Relaxed structures: GeAsSe

Sheets with different numbers of (100) layers were taken from layered GeAsSe, stacked as in the bulk. Indices refer to the conventional cell of the ordered crystal (C2/m). Each sheet stands free in vacuum, and its atoms and in-plane lattice relaxed.

GeAsSe (C2/m), relaxed in rVV10 (our DFT code):
{"group": "C2/m", "cell": {"a": 11.495, "b": 3.947, "c": 6.868, "beta": 93.45}, "sites": [["As", "4i", 0.1033, 0.5, 0.0767], ["Ge", "4i", 0.0543, 0, 0.2897], ["Se", "4i", 0.1483, 0, 0.6171]]}

GeAsSe (C2/m), relaxed in r2SCAN+D3(BJ)-ATM (our DFT code):
{"group": "C2/m", "cell": {"a": 11.574, "b": 3.846, "c": 6.784, "beta": 93.94}, "sites": [["As", "4i", 0.0987, 0.5, 0.0826], ["Ge", "4i", 0.0504, 0, 0.292], ["Se", "4i", 0.1449, 0, 0.6143]]}

A sheet of GeAsSe (C2/m), 1 layer, relaxed in HSE06+D3 (VASP):
6
Lattice="6.889 0 0 0 3.8391 0 0 0 16.4026" pbc="T T F"
Se 4.026 0 6.479
As 0.566 1.92 7.116
Ge 2.002 0 7.713
Ge 4.887 0 8.69
As 6.323 1.92 9.287
Se 2.863 0 9.924

A sheet of GeAsSe (C2/m), 1 layer, relaxed in rVV10 (our DFT code):
6
Lattice="6.9125 0 0 0 3.9302 0 0 0 16.4026" pbc="T T F"
Se 4.109 0 6.455
As 0.516 1.965 7.062
Ge 2 0 7.653
Ge 4.913 0 8.75
As 6.397 1.965 9.341
Se 2.803 0 9.948

A sheet of GeAsSe (C2/m), 1 layer, relaxed in r2SCAN+D3(BJ) (our DFT code):
6
Lattice="6.8585 0 0 0 3.8403 0 0 0 16.4026" pbc="T T F"
Se 4.025 0 6.478
As 0.554 1.92 7.108
Ge 1.992 0 7.702
Ge 4.866 0 8.7
As 6.305 1.92 9.295
Se 2.833 0 9.925

A sheet of GeAsSe (C2/m), 1 layer, relaxed in r2SCAN+D3(BJ)-ATM (our DFT code):
6
Lattice="6.8631 0 0 0 3.841 0 0 0 16.4026" pbc="T T F"
Se 4.026 0 6.478
As 0.556 1.92 7.109
Ge 1.994 0 7.703
Ge 4.87 0 8.699
As 6.308 1.92 9.294
Se 2.837 0 9.925

A sheet of GeAsSe (C2/m), 2 layers, relaxed in HSE06+D3 (VASP):
12
Lattice="6.8336 0 0 0 3.8377 0 0 0 22.1355" pbc="T T F"
Se 3.953 0 6.443
As 0.452 1.919 7.029
Ge 1.893 0 7.611
Ge 4.784 0 8.67
As 6.234 1.919 9.249
Se 2.717 0 9.839
Se 4.458 1.919 12.296
As 0.942 0 12.887
Ge 2.391 1.919 13.465
Ge 5.282 1.919 14.525
As 6.724 0 15.107
Se 3.223 1.919 15.692

A sheet of GeAsSe (C2/m), 2 layers, relaxed in rVV10 (our DFT code):
12
Lattice="6.8787 0 0 0 3.9388 0 0 0 22.1355" pbc="T T F"
Se 4.1 0 6.474
As 0.463 1.969 7.029
Ge 1.953 0 7.599
Ge 4.89 0 8.783
As 6.387 1.969 9.361
Se 2.732 0 9.917
Se 4.491 1.969 12.218
As 0.836 0 12.774
Ge 2.333 1.969 13.352
Ge 5.27 1.969 14.537
As 6.76 0 15.107
Se 3.123 1.969 15.661

A sheet of GeAsSe (C2/m), 2 layers, relaxed in r2SCAN+D3(BJ) (our DFT code):
12
Lattice="6.8043 0 0 0 3.8405 0 0 0 22.1355" pbc="T T F"
Se 3.977 0 6.486
As 0.458 1.92 7.055
Ge 1.903 0 7.631
Ge 4.787 0 8.726
As 6.244 1.92 9.297
Se 2.703 0 9.875
Se 4.442 1.92 12.26
As 0.901 0 12.838
Ge 2.358 1.92 13.409
Ge 5.242 1.92 14.504
As 6.687 0 15.081
Se 3.168 1.92 15.65

A sheet of GeAsSe (C2/m), 2 layers, relaxed in r2SCAN+D3(BJ)-ATM (our DFT code):
12
Lattice="6.8155 0 0 0 3.8431 0 0 0 22.1355" pbc="T T F"
Se 3.974 0 6.472
As 0.457 1.922 7.044
Ge 1.901 0 7.622
Ge 4.789 0 8.711
As 6.245 1.922 9.283
Se 2.707 0 9.865
Se 4.45 1.922 12.271
As 0.911 0 12.853
Ge 2.368 1.922 13.424
Ge 5.256 1.922 14.513
As 6.7 0 15.091
Se 3.183 1.922 15.663

A sheet of GeAsSe (C2/m), 3 layers, relaxed in HSE06+D3 (VASP):
18
Lattice="6.8207 0 0 0 3.8381 0 0 0 27.8684" pbc="T T F"
Se 3.885 0 6.371
As 0.384 1.919 6.957
Ge 1.824 0 7.538
Ge 4.712 0 8.6
As 6.16 1.919 9.179
Se 2.644 0 9.768
Se 4.388 1.919 12.254
As 0.845 0 12.81
Ge 2.297 1.919 13.379
Ge 5.206 1.919 14.49
As 6.658 0 15.059
Se 3.116 1.919 15.614
Se 4.859 0 18.101
As 1.344 1.919 18.689
Ge 2.792 0 19.269
Ge 5.679 0 20.331
As 0.299 1.919 20.912
Se 3.619 0 21.498

A sheet of GeAsSe (C2/m), 3 layers, relaxed in rVV10 (our DFT code):
18
Lattice="6.8717 0 0 0 3.9409 0 0 0 27.8684" pbc="T T F"
Se 4.103 0 6.463
As 0.465 1.97 7.018
Ge 1.955 0 7.587
Ge 4.888 0 8.773
As 6.384 1.97 9.352
Se 2.731 0 9.905
Se 4.48 1.97 12.232
As 0.8 0 12.749
Ge 2.298 1.97 13.312
Ge 5.262 1.97 14.556
As 6.76 0 15.119
Se 3.08 1.97 15.637
Se 4.828 0 17.963
As 1.176 1.97 18.517
Ge 2.671 0 19.095
Ge 5.605 0 20.281
As 0.223 1.97 20.85
Se 3.457 0 21.405

A sheet of GeAsSe (C2/m), 3 layers, relaxed in r2SCAN+D3(BJ) (our DFT code):
18
Lattice="6.7913 0 0 0 3.8406 0 0 0 27.8684" pbc="T T F"
Se 3.948 0 6.479
As 0.427 1.92 7.047
Ge 1.872 0 7.622
Ge 4.753 0 8.722
As 6.208 1.92 9.293
Se 2.668 0 9.867
Se 4.396 1.92 12.264
As 0.821 0 12.794
Ge 2.283 1.92 13.351
Ge 5.189 1.92 14.518
As 6.65 0 15.074
Se 3.075 1.92 15.605
Se 4.803 0 18.001
As 1.263 1.92 18.575
Ge 2.719 0 19.147
Ge 5.599 0 20.247
As 0.253 1.92 20.821
Se 3.524 0 21.39

A sheet of GeAsSe (C2/m), 3 layers, relaxed in r2SCAN+D3(BJ)-ATM (our DFT code):
18
Lattice="6.8054 0 0 0 3.8439 0 0 0 27.8684" pbc="T T F"
Se 3.938 0 6.453
As 0.421 1.922 7.025
Ge 1.865 0 7.602
Ge 4.75 0 8.693
As 6.205 1.922 9.266
Se 2.668 0 9.845
Se 4.399 1.922 12.261
As 0.828 0 12.797
Ge 2.289 1.922 13.356
Ge 5.198 1.922 14.513
As 6.658 0 15.071
Se 3.088 1.922 15.608
Se 4.819 0 18.024
As 1.282 1.922 18.603
Ge 2.737 0 19.175
Ge 5.622 0 20.267
As 0.26 1.922 20.843
Se 3.549 0 21.416

A sheet of GeAsSe (C2/m), 5 layers, relaxed in HSE06+D3 (VASP):
30
Lattice="6.8018 0 0 0 3.8387 0 0 0 39.3342" pbc="T T F"
Se 3.924 0 6.399
As 0.418 1.919 6.979
Ge 1.86 0 7.556
Ge 4.742 0 8.631
As 6.189 1.919 9.208
Se 2.67 0 9.788
Se 4.366 1.919 12.23
As 0.811 0 12.773
Ge 2.266 1.919 13.333
Ge 5.171 1.919 14.47
As 6.625 0 15.032
Se 3.07 1.919 15.571
Se 4.732 0 17.998
As 1.174 1.919 18.536
Ge 2.629 0 19.097
Ge 5.535 0 20.237
As 0.188 1.919 20.798
Se 3.432 0 21.336
Se 5.094 1.919 23.763
As 1.539 0 24.302
Ge 2.993 1.919 24.865
Ge 5.898 1.919 26.001
As 0.551 0 26.562
Se 3.798 1.919 27.104
Se 5.494 0 29.546
As 1.974 1.919 30.126
Ge 3.422 0 30.704
Ge 6.304 0 31.778
As 0.944 1.919 32.355
Se 4.24 0 32.936

A sheet of GeAsSe (C2/m), 5 layers, relaxed in rVV10 (our DFT code):
30
Lattice="6.8662 0 0 0 3.9445 0 0 0 39.3342" pbc="T T F"
Se 4.157 0 6.458
As 0.52 1.972 7.013
Ge 2.008 0 7.58
Ge 4.941 0 8.769
As 6.435 1.972 9.348
Se 2.782 0 9.899
Se 4.518 1.972 12.223
As 0.836 0 12.74
Ge 2.334 1.972 13.3
Ge 5.296 1.972 14.549
As 6.793 0 15.112
Se 3.111 1.972 15.625
Se 4.825 0 17.967
As 1.142 1.972 18.481
Ge 2.64 0 19.043
Ge 5.601 0 20.292
As 0.233 1.972 20.853
Se 3.416 0 21.368
Se 5.13 1.972 23.709
As 1.448 0 24.222
Ge 2.946 1.972 24.785
Ge 5.907 1.972 26.034
As 0.54 0 26.594
Se 3.723 1.972 27.111
Se 5.459 0 29.435
As 1.806 1.972 29.987
Ge 3.3 0 30.565
Ge 6.233 0 31.754
As 0.856 1.972 32.321
Se 4.084 0 32.876

A sheet of GeAsSe (C2/m), 5 layers, relaxed in r2SCAN+D3(BJ) (our DFT code):
30
Lattice="6.7766 0 0 0 3.8419 0 0 0 39.3342" pbc="T T F"
Se 3.995 0 6.473
As 0.472 1.921 7.04
Ge 1.917 0 7.611
Ge 4.793 0 8.719
As 6.247 1.921 9.29
Se 2.705 0 9.859
Se 4.403 1.921 12.257
As 0.824 0 12.785
Ge 2.286 1.921 13.336
Ge 5.186 1.921 14.514
As 6.646 0 15.069
Se 3.068 1.921 15.592
Se 4.735 0 18
As 1.156 1.921 18.524
Ge 2.617 0 19.078
Ge 5.517 0 20.257
As 0.201 1.921 20.81
Se 3.399 0 21.334
Se 5.066 1.921 23.742
As 1.488 0 24.265
Ge 2.948 1.921 24.82
Ge 5.848 1.921 25.998
As 0.533 0 26.55
Se 3.731 1.921 27.077
Se 5.428 0 29.475
As 1.887 1.921 30.045
Ge 3.341 0 30.615
Ge 6.217 0 31.723
As 0.885 1.921 32.295
Se 4.139 0 32.861

A sheet of GeAsSe (C2/m), 5 layers, relaxed in r2SCAN+D3(BJ)-ATM (our DFT code):
30
Lattice="6.7941 0 0 0 3.8453 0 0 0 39.3342" pbc="T T F"
Se 3.931 0 6.408
As 0.413 1.923 6.979
Ge 1.857 0 7.553
Ge 4.737 0 8.651
As 6.192 1.923 9.222
Se 2.654 0 9.799
Se 4.37 1.923 12.221
As 0.797 0 12.756
Ge 2.257 1.923 13.311
Ge 5.162 1.923 14.475
As 6.621 0 15.033
Se 3.049 1.923 15.565
Se 4.738 0 17.995
As 1.165 1.923 18.528
Ge 2.625 0 19.085
Ge 5.529 0 20.25
As 0.195 1.923 20.806
Se 3.417 0 21.339
Se 5.105 1.923 23.769
As 1.534 0 24.301
Ge 2.993 1.923 24.859
Ge 5.897 1.923 26.023
As 0.564 0 26.578
Se 3.785 1.923 27.114
Se 5.501 0 29.535
As 1.963 1.923 30.112
Ge 3.418 0 30.683
Ge 6.298 0 31.781
As 0.948 1.923 32.356
Se 4.224 0 32.926
